Relaxed structures: SiC

A uniaxial stress strained SiC along [11-20]. Positive strain is tensile. The atoms and the rest of the lattice relaxed, so that the only stress is the imposed one.

SiC (R3m), -3% uniaxial strain along [11-20], relaxed in r2SCAN (VASP):
{"group": "Cm", "cell": {"a": 5.362, "b": 2.985, "c": 27.799, "beta": 93.63}, "sites": [["C", "2a", 0.0197, 0.5, 0.5683], ["C", "2a", 0.0797, 0.5, 0.7502], ["C", "2a", 0.1026, 0, 0.2956], ["C", "2a", 0.162, 0, 0.4775], ["C", "2a", 0.1985, 0.5, 0.1136], ["C", "2a", 0.2815, 0, 0.841], ["C", "2a", 0.3045, 0.5, 0.3863], ["C", "2a", 0.3409, 0, 0.0229], ["C", "2a", 0.3774, 0.5, 0.659], ["C", "2a", 0.4008, 0, 0.2048], ["C", "2a", 0.4834, 0.5, 0.9318], ["Si", "2a", 0.0032, 0, 0.9999], ["Si", "2a", 0.0399, 0.5, 0.6362], ["Si", "2a", 0.1042, 0.5, 0.8181], ["Si", "2a", 0.1271, 0, 0.3635], ["Si", "2a", 0.1821, 0, 0.5454], ["Si", "2a", 0.2234, 0.5, 0.1818], ["Si", "2a", 0.306, 0, 0.9089], ["Si", "2a", 0.3243, 0.5, 0.4545], ["Si", "2a", 0.361, 0, 0.0908], ["Si", "2a", 0.4023, 0.5, 0.7272], ["Si", "2a", 0.4253, 0, 0.2727]]}

SiC (R3m), -3% uniaxial strain along [11-20], relaxed in PBEsol (VASP):
{"group": "Cm", "cell": {"a": 5.37, "b": 2.988, "c": 27.831, "beta": 93.62}, "sites": [["C", "2a", 0.0195, 0.5, 0.5683], ["C", "2a", 0.0795, 0.5, 0.7502], ["C", "2a", 0.1029, 0, 0.2956], ["C", "2a", 0.1622, 0, 0.4775], ["C", "2a", 0.1981, 0.5, 0.1137], ["C", "2a", 0.2817, 0, 0.841], ["C", "2a", 0.3051, 0.5, 0.3864], ["C", "2a", 0.3409, 0, 0.0229], ["C", "2a", 0.3768, 0.5, 0.6591], ["C", "2a", 0.4008, 0, 0.2048], ["C", "2a", 0.4838, 0.5, 0.9318], ["Si", "2a", 0.0035, 0, 0.9999], ["Si", "2a", 0.0396, 0.5, 0.6362], ["Si", "2a", 0.104, 0.5, 0.8181], ["Si", "2a", 0.1273, 0, 0.3635], ["Si", "2a", 0.1822, 0, 0.5454], ["Si", "2a", 0.2231, 0.5, 0.1817], ["Si", "2a", 0.3061, 0, 0.9089], ["Si", "2a", 0.3247, 0.5, 0.4544], ["Si", "2a", 0.3609, 0, 0.0908], ["Si", "2a", 0.4018, 0.5, 0.7271], ["Si", "2a", 0.4253, 0, 0.2727]]}

SiC (R3m), -1.5% uniaxial strain along [11-20], relaxed in r2SCAN (VASP):
{"group": "Cm", "cell": {"a": 5.346, "b": 3.031, "c": 27.773, "beta": 93.65}, "sites": [["C", "2a", 0.0212, 0.5, 0.5682], ["C", "2a", 0.0815, 0.5, 0.7501], ["C", "2a", 0.1005, 0, 0.2955], ["C", "2a", 0.1606, 0, 0.4774], ["C", "2a", 0.2015, 0.5, 0.1136], ["C", "2a", 0.2809, 0, 0.8409], ["C", "2a", 0.3, 0.5, 0.3863], ["C", "2a", 0.341, 0, 0.0229], ["C", "2a", 0.3818, 0.5, 0.659], ["C", "2a", 0.4011, 0, 0.2047], ["C", "2a", 0.4803, 0.5, 0.9317], ["Si", "2a", 0.0016, 0, 0.9999], ["Si", "2a", 0.0426, 0.5, 0.6363], ["Si", "2a", 0.1052, 0.5, 0.8182], ["Si", "2a", 0.1242, 0, 0.3636], ["Si", "2a", 0.1819, 0, 0.5455], ["Si", "2a", 0.2254, 0.5, 0.1818], ["Si", "2a", 0.3046, 0, 0.909], ["Si", "2a", 0.3212, 0.5, 0.4545], ["Si", "2a", 0.3623, 0, 0.0909], ["Si", "2a", 0.4057, 0.5, 0.7272], ["Si", "2a", 0.4248, 0, 0.2728]]}

SiC (R3m), -1.5% uniaxial strain along [11-20], relaxed in PBEsol (VASP):
{"group": "Cm", "cell": {"a": 5.353, "b": 3.034, "c": 27.8, "beta": 93.65}, "sites": [["C", "2a", 0.0211, 0.5, 0.5682], ["C", "2a", 0.0814, 0.5, 0.7501], ["C", "2a", 0.1007, 0, 0.2955], ["C", "2a", 0.1607, 0, 0.4774], ["C", "2a", 0.2013, 0.5, 0.1136], ["C", "2a", 0.2809, 0, 0.8409], ["C", "2a", 0.3003, 0.5, 0.3863], ["C", "2a", 0.3409, 0, 0.0229], ["C", "2a", 0.3815, 0.5, 0.659], ["C", "2a", 0.4012, 0, 0.2047], ["C", "2a", 0.4805, 0.5, 0.9317], ["Si", "2a", 0.0017, 0, 0.9999], ["Si", "2a", 0.0424, 0.5, 0.6363], ["Si", "2a", 0.105, 0.5, 0.8182], ["Si", "2a", 0.1244, 0, 0.3636], ["Si", "2a", 0.182, 0, 0.5455], ["Si", "2a", 0.2252, 0.5, 0.1818], ["Si", "2a", 0.3046, 0, 0.909], ["Si", "2a", 0.3215, 0.5, 0.4545], ["Si", "2a", 0.3622, 0, 0.0909], ["Si", "2a", 0.4054, 0.5, 0.7272], ["Si", "2a", 0.4248, 0, 0.2728]]}

SiC (R3m), +1.5% uniaxial strain along [11-20], relaxed in r2SCAN (VASP):
{"group": "Cm", "cell": {"a": 5.314, "b": 3.124, "c": 27.718, "beta": 93.69}, "sites": [["C", "2a", 0.0259, 0, 0.0685], ["C", "2a", 0.098, 0.5, 0.7954], ["C", "2a", 0.1092, 0, 0.3412], ["C", "2a", 0.1591, 0.5, 0.9773], ["C", "2a", 0.2092, 0, 0.6139], ["C", "2a", 0.2203, 0.5, 0.1592], ["C", "2a", 0.2925, 0, 0.8866], ["C", "2a", 0.3424, 0.5, 0.5227], ["C", "2a", 0.4036, 0.5, 0.7046], ["C", "2a", 0.4147, 0, 0.25], ["C", "2a", 0.4758, 0, 0.4319], ["Si", "2a", 0.0016, 0, 0], ["Si", "2a", 0.0763, 0.5, 0.7271], ["Si", "2a", 0.0875, 0, 0.2727], ["Si", "2a", 0.1349, 0.5, 0.909], ["Si", "2a", 0.1849, 0, 0.5454], ["Si", "2a", 0.1986, 0.5, 0.0909], ["Si", "2a", 0.2708, 0, 0.8181], ["Si", "2a", 0.3182, 0.5, 0.4544], ["Si", "2a", 0.3819, 0.5, 0.6363], ["Si", "2a", 0.393, 0, 0.1817], ["Si", "2a", 0.4516, 0, 0.3636]]}

SiC (R3m), +1.5% uniaxial strain along [11-20], relaxed in PBEsol (VASP):
{"group": "Cm", "cell": {"a": 5.318, "b": 3.127, "c": 27.733, "beta": 93.7}, "sites": [["C", "2a", 0.0262, 0, 0.0685], ["C", "2a", 0.098, 0.5, 0.7954], ["C", "2a", 0.1088, 0, 0.3412], ["C", "2a", 0.1591, 0.5, 0.9773], ["C", "2a", 0.2097, 0, 0.6139], ["C", "2a", 0.2203, 0.5, 0.1592], ["C", "2a", 0.2922, 0, 0.8866], ["C", "2a", 0.3426, 0.5, 0.5227], ["C", "2a", 0.4038, 0.5, 0.7046], ["C", "2a", 0.4145, 0, 0.25], ["C", "2a", 0.4757, 0, 0.4319], ["Si", "2a", 0.0017, 0, 0.9999], ["Si", "2a", 0.0764, 0.5, 0.7271], ["Si", "2a", 0.0872, 0, 0.2727], ["Si", "2a", 0.1348, 0.5, 0.909], ["Si", "2a", 0.1852, 0, 0.5454], ["Si", "2a", 0.1987, 0.5, 0.0909], ["Si", "2a", 0.2706, 0, 0.8181], ["Si", "2a", 0.3182, 0.5, 0.4544], ["Si", "2a", 0.3821, 0.5, 0.6363], ["Si", "2a", 0.3929, 0, 0.1817], ["Si", "2a", 0.4514, 0, 0.3636]]}

SiC (R3m), +3% uniaxial strain along [11-20], relaxed in r2SCAN (VASP):
{"group": "Cm", "cell": {"a": 5.298, "b": 3.17, "c": 27.688, "beta": 93.72}, "sites": [["C", "2a", 0.0291, 0, 0.0685], ["C", "2a", 0.0974, 0.5, 0.7954], ["C", "2a", 0.1045, 0, 0.3412], ["C", "2a", 0.1593, 0.5, 0.9773], ["C", "2a", 0.214, 0, 0.6139], ["C", "2a", 0.2208, 0.5, 0.1592], ["C", "2a", 0.2894, 0, 0.8866], ["C", "2a", 0.3441, 0.5, 0.5227], ["C", "2a", 0.4057, 0.5, 0.7046], ["C", "2a", 0.4126, 0, 0.25], ["C", "2a", 0.4743, 0, 0.4319], ["Si", "2a", 0.0031, 0, 0.9999], ["Si", "2a", 0.0771, 0.5, 0.727], ["Si", "2a", 0.084, 0, 0.2726], ["Si", "2a", 0.1333, 0.5, 0.9089], ["Si", "2a", 0.188, 0, 0.5453], ["Si", "2a", 0.2004, 0.5, 0.0909], ["Si", "2a", 0.2689, 0, 0.818], ["Si", "2a", 0.3181, 0.5, 0.4543], ["Si", "2a", 0.3852, 0.5, 0.6363], ["Si", "2a", 0.3922, 0, 0.1816], ["Si", "2a", 0.4484, 0, 0.3636]]}

SiC (R3m), +3% uniaxial strain along [11-20], relaxed in PBEsol (VASP):
{"group": "Cm", "cell": {"a": 5.299, "b": 3.173, "c": 27.698, "beta": 93.72}, "sites": [["C", "2a", 0.0297, 0, 0.0685], ["C", "2a", 0.0974, 0.5, 0.7955], ["C", "2a", 0.1038, 0, 0.3412], ["C", "2a", 0.1593, 0.5, 0.9773], ["C", "2a", 0.2147, 0, 0.6139], ["C", "2a", 0.2209, 0.5, 0.1593], ["C", "2a", 0.2889, 0, 0.8866], ["C", "2a", 0.3443, 0.5, 0.5228], ["C", "2a", 0.406, 0.5, 0.7047], ["C", "2a", 0.4123, 0, 0.25], ["C", "2a", 0.4741, 0, 0.432], ["Si", "2a", 0.0035, 0, 0.9999], ["Si", "2a", 0.077, 0.5, 0.727], ["Si", "2a", 0.0834, 0, 0.2726], ["Si", "2a", 0.1332, 0.5, 0.9089], ["Si", "2a", 0.1885, 0, 0.5453], ["Si", "2a", 0.2005, 0.5, 0.0908], ["Si", "2a", 0.2685, 0, 0.818], ["Si", "2a", 0.3183, 0.5, 0.4543], ["Si", "2a", 0.3856, 0.5, 0.6362], ["Si", "2a", 0.3919, 0, 0.1816], ["Si", "2a", 0.4481, 0, 0.3635]]}

SiC (R3m), +3% uniaxial strain along [11-20], other dimensions held, relaxed in r2SCAN (VASP):
{"group": "Cm", "cell": {"a": 5.331, "b": 3.17, "c": 27.746, "beta": 93.67}, "sites": [["C", "2a", 0.028, 0, 0.0685], ["C", "2a", 0.0977, 0.5, 0.7954], ["C", "2a", 0.1063, 0, 0.3412], ["C", "2a", 0.1592, 0.5, 0.9773], ["C", "2a", 0.2123, 0, 0.6139], ["C", "2a", 0.2207, 0.5, 0.1592], ["C", "2a", 0.2905, 0, 0.8866], ["C", "2a", 0.3435, 0.5, 0.5227], ["C", "2a", 0.405, 0.5, 0.7046], ["C", "2a", 0.4134, 0, 0.25], ["C", "2a", 0.4749, 0, 0.4319], ["Si", "2a", 0.0024, 0, 0.9999], ["Si", "2a", 0.0769, 0.5, 0.727], ["Si", "2a", 0.0854, 0, 0.2726], ["Si", "2a", 0.1338, 0.5, 0.9089], ["Si", "2a", 0.1867, 0, 0.5453], ["Si", "2a", 0.1997, 0.5, 0.0908], ["Si", "2a", 0.2697, 0, 0.818], ["Si", "2a", 0.318, 0.5, 0.4543], ["Si", "2a", 0.384, 0.5, 0.6362], ["Si", "2a", 0.3926, 0, 0.1816], ["Si", "2a", 0.4495, 0, 0.3635]]}

SiC (R3m), +3% uniaxial strain along [11-20], other dimensions held, relaxed in PBEsol (VASP):
{"group": "Cm", "cell": {"a": 5.336, "b": 3.173, "c": 27.768, "beta": 93.67}, "sites": [["C", "2a", 0.0282, 0, 0.0685], ["C", "2a", 0.0976, 0.5, 0.7955], ["C", "2a", 0.1061, 0, 0.3412], ["C", "2a", 0.1592, 0.5, 0.9773], ["C", "2a", 0.2125, 0, 0.6139], ["C", "2a", 0.2207, 0.5, 0.1593], ["C", "2a", 0.2903, 0, 0.8866], ["C", "2a", 0.3436, 0.5, 0.5228], ["C", "2a", 0.405, 0.5, 0.7047], ["C", "2a", 0.4133, 0, 0.2501], ["C", "2a", 0.4749, 0, 0.432], ["Si", "2a", 0.0027, 0, 0.9999], ["Si", "2a", 0.0767, 0.5, 0.727], ["Si", "2a", 0.0851, 0, 0.2726], ["Si", "2a", 0.1338, 0.5, 0.9089], ["Si", "2a", 0.187, 0, 0.5453], ["Si", "2a", 0.1997, 0.5, 0.0908], ["Si", "2a", 0.2694, 0, 0.818], ["Si", "2a", 0.3182, 0.5, 0.4543], ["Si", "2a", 0.384, 0.5, 0.6362], ["Si", "2a", 0.3924, 0, 0.1816], ["Si", "2a", 0.4495, 0, 0.3635]]}
